Relaxed structures: SnSi2Ge3

The Si and Sn atoms of SnSi2Ge3 were arranged in different patterns on the sites that they share. All patterns used one cell of 12 atoms with 6 of these sites, and the atoms and the lattice relaxed.

SnSi2Ge3 (Cm), Cm order with 44% unlike pairs, relaxed in PBEsol (GPAW):
{"group": "Cm", "cell": {"a": 21.084, "b": 4.053, "c": 7.039, "beta": 109.47}, "sites": [["Ge", "2a", 0.0352, 0.5, 0.8692], ["Ge", "2a", 0.0404, 0, 0.3717], ["Ge", "2a", 0.2047, 0, 0.8508], ["Ge", "2a", 0.2121, 0.5, 0.3972], ["Ge", "2a", 0.3767, 0, 0.3921], ["Ge", "2a", 0.3809, 0.5, 0.8664], ["Si", "2a", 0, 0, 0.999], ["Si", "2a", 0.1649, 0, 0.4932], ["Si", "2a", 0.3357, 0.5, 0.5074], ["Si", "2a", 0.4997, 0, 0.5001], ["Sn", "2a", 0.1654, 0.5, 0.0037], ["Sn", "2a", 0.3343, 0, 0.9991]]}

SnSi2Ge3 (Cm), Cm order with 50% unlike pairs, relaxed in PBEsol (GPAW):
{"group": "Cm", "cell": {"a": 21.04, "b": 4.049, "c": 7.032, "beta": 109.32}, "sites": [["Ge", "2a", 0.0329, 0, 0.7021], ["Ge", "2a", 0.0434, 0.5, 0.2052], ["Ge", "2a", 0.2035, 0, 0.5202], ["Ge", "2a", 0.2148, 0.5, 0.0646], ["Ge", "2a", 0.379, 0.5, 0.8997], ["Ge", "2a", 0.38, 0, 0.3617], ["Si", "2a", 0.001, 0.5, 0.4939], ["Si", "2a", 0.1658, 0.5, 0.3273], ["Si", "2a", 0.3364, 0.5, 0.1746], ["Si", "2a", 0.4999, 0.5, 0.0056], ["Sn", "2a", 0.1651, 0, 0.8356], ["Sn", "2a", 0.3352, 0, 0.6655]]}

SnSi2Ge3 (Cm), relaxed in PBEsol (GPAW):
{"group": "Cm", "cell": {"a": 7.022, "b": 4.057, "c": 9.966, "beta": 90.04}, "sites": [["Ge", "2a", 0.166, 0.5, 0.5649], ["Ge", "2a", 0.3327, 0, 0.9325], ["Ge", "2a", 0.4994, 0.5, 0.2497], ["Si", "2a", 0.166, 0.5, 0.325], ["Si", "2a", 0.4993, 0.5, 0.0075], ["Sn", "2a", 0.3327, 0, 0.6678]]}
